Relaxed structures: Sr2HfSnO6

Films of Sr2HfSnO6 with (100) faces were cut to different thicknesses. Each has the bulk's composition, and bare surfaces. The in-plane lattice was held at the bulk's, and all atoms relaxed.

The (100) surface of Sr2HfSnO6 (I4/m), 5.6 Å film, relaxed in LDA:
20
Lattice="5.638 0 0 0 8.1576 0 0 0 18.013" pbc="T T F"
O 4.209 4.079 6.594
O 1.192 0 6.727
Sr 5.507 2.046 7.238
Sr 5.507 6.111 7.238
O 0.909 4.079 8.046
Hf 2.943 4.079 8
Sn 2.591 0 8.051
O 4.581 0 8.239
O 2.824 2.04 8.155
O 2.824 6.118 8.155
O 3.876 4.079 9.774
O 5.633 2.039 9.858
O 5.633 6.118 9.858
O 1.91 0 9.967
Hf 5.514 0 10.013
Sn 0.228 4.079 9.962
Sr 2.95 2.032 10.775
Sr 2.95 6.125 10.775
O 1.627 4.079 11.286
O 4.248 0 11.419

The (100) surface of Sr2HfSnO6 (I4/m), 8.5 Å film, relaxed in LDA:
30
Lattice="5.638 0 0 0 8.1576 0 0 0 20.8321" pbc="T T F"
O 1.141 0 6.587
O 4.685 4.079 6.683
Sr 0.097 2.035 7.528
Sr 0.097 6.123 7.528
Sn 2.73 0 7.69
O 2.853 2.049 7.68
Hf 3.055 4.079 7.68
O 2.853 6.108 7.68
O 4.578 0 8.579
O 1.131 4.079 8.674
O 1.765 0 9.444
O 3.885 4.079 9.422
Hf 0 0 10.416
O 0 2.037 10.416
Sr 2.819 2.055 10.416
Sn 0 4.079 10.416
O 0 6.121 10.416
Sr 2.819 6.102 10.416
O 3.873 0 11.388
O 1.753 4.079 11.41
O 4.507 4.079 12.158
O 1.06 0 12.253
Sn 2.908 0 13.142
O 2.785 2.049 13.152
Hf 2.583 4.079 13.152
O 2.785 6.108 13.152
Sr 5.541 2.035 13.304
Sr 5.541 6.123 13.304
O 0.953 4.079 14.15
O 4.497 0 14.245

The (100) surface of Sr2HfSnO6 (I4/m), 11.3 Å film, relaxed in LDA:
40
Lattice="5.638 0 0 0 8.1576 0 0 0 23.6511" pbc="T T F"
O 1.131 0 6.571
O 4.707 4.079 6.702
Sr 0.108 2.032 7.523
Sr 0.108 6.125 7.523
Sn 2.712 0 7.685
O 2.846 2.053 7.683
Hf 3.081 4.079 7.71
O 2.846 6.105 7.683
O 4.552 0 8.568
O 1.157 4.079 8.678
O 1.741 0 9.432
O 3.906 4.079 9.455
Hf 5.591 0 10.393
O 5.626 2.04 10.409
Sn 0.065 4.079 10.403
O 5.626 6.118 10.409
Sr 2.808 2.043 10.455
Sr 2.808 6.115 10.455
O 3.881 0 11.508
O 1.76 4.079 11.526
O 1.059 0 12.125
O 4.576 4.079 12.143
Sn 2.754 0 13.249
Sr 0.011 2.036 13.196
O 2.831 2.039 13.242
Sr 0.011 6.122 13.196
O 2.831 6.119 13.242
Hf 2.866 4.079 13.258
O 4.551 0 14.196
O 1.078 4.079 14.219
O 1.662 0 14.973
O 3.906 4.079 15.083
Hf 5.376 0 15.942
O 5.611 2.026 15.968
Sn 0.107 4.079 15.966
O 5.611 6.132 15.968
Sr 2.711 2.046 16.128
Sr 2.711 6.111 16.128
O 3.75 0 16.949
O 1.688 4.079 17.08
